Trigonal Fe2PtNi from first principles

Fe2PtNi was derived from Ru2PtNi (P3m1; itself made from Ru by substitution) by replacing Ru by Fe.

Method
We optimised the atoms and lattice with plane-wave PBE in VASP, keeping the symmetry. For comparison we relaxed it with the machine-learned potential SevenNet-0.

Computing times, on virtual CPUs of a shared server
Method | k-points | One run
PBE (VASP) | 16×16×5 | 3.6 min on 1 CPU
SCAN (VASP) | 16×16×5 | 15 min on 2 CPUs
SevenNet-0 | n/a | under 1 s on 1 CPU
One run is the wall time to compute the 4-atom cell from scratch, at fixed geometry with those k-points, plus any analysis of its bands, orbitals and charges, which differs between methods.

A machine-learned potential finds that this structure, once disturbed, distorts and gains at least 35 meV per atom. The plasma energy is the unscreened one, from the bands' slopes on the Fermi surface, which was sampled on a fine grid of its own, and not on the k-mesh. It is not the plasmon's energy, which is shifted by transitions between bands. Among metals that have been measured, Drude fits to optical data mostly come within 10% of such values for simple and noble metals. They are up to about 40% lower for transition metals and their compounds, and lower still for strongly correlated ones. The mean over directions is a root mean square, and can be far from the value in any one direction: here the values in the basal plane and along c differ by a factor of up to 1.5. Spin-orbit coupling can matter with Pt: in tests on metals with 5d elements, it lowered the plasma energy by 5% typically and 17% at most. Bulk Fe2PtNi was computed with parallel spins. At its relaxed geometry under PBE, the lower of two antiparallel starts ends within 15 meV per magnetic atom, so the true order is left open.

Structure
The crystal is trigonal (P3m1). Its primitive cell in JSON:
{"lattice_angstrom": [[2.6513, 0.0, 0.0], [-1.3257, 2.2961, 0.0], [0.0, 0.0, 8.5139]], "species": ["Ni", "Fe", "Fe", "Pt"], "fractional": [[0.6667, 0.3333, 0.3883], [0.3333, 0.6667, 0.6178], [0.6667, 0.3333, 0.868], [0.3333, 0.6667, 0.1259]]}

Stability
At 0 K, SevenNet-0 finds it unstable, with imaginary vibration in a supercell of 64 atoms (down to 38i cm⁻¹).

Properties
Method | Formation energy (eV/atom) | Spin moment per atom (μB) | Volume per atom (Å³) | Drude plasma energy (mean over directions), in eV
PBE | 0.017 | 1.61 | 12.96 | 5.81
SevenNet-0 | 0.090 | n/a | 12.32 | n/a

It has no band gap in PBE, and the states at the Fermi level are mainly Fe d and Ni d.